Relaxed structures: MnFe2

Films of MnFe2 with (001) faces were cut to different thicknesses. Each has the bulk's composition, and bare surfaces. Indices refer to the conventional cell of the ordered crystal (Fmmm). On the cubic axes of the simpler crystal in which Mn and Fe aren't told apart, (001) is of the type {110}. The in-plane lattice was held at the bulk's, and all atoms relaxed.

The (001) surface of MnFe2 (Fmmm), 5.9 Å film, spin-polarized, relaxed in PBEsol (VASP):
3
Lattice="2.3936 0.0019 0 -0.8037 2.2546 0 0 0 16.9539" pbc="T T F"
Fe 0.795 1.128 6.55
Mn 0 0 8.477
Fe 0.795 1.128 10.404

The (001) surface of MnFe2 (Fmmm), 17.8 Å film, spin-polarized, relaxed in PBEsol (VASP):
9
Lattice="2.3936 0.0019 0 -0.8037 2.2546 0 0 0 28.8485" pbc="T T F"
Fe 0.795 1.128 6.544
Mn 0 0 8.481
Fe 0.795 1.128 10.454
Fe 0 0 12.446
Mn 0.795 1.128 14.424
Fe 0 0 16.402
Fe 0.795 1.128 18.394
Mn 0 0 20.368
Fe 0.795 1.128 22.304
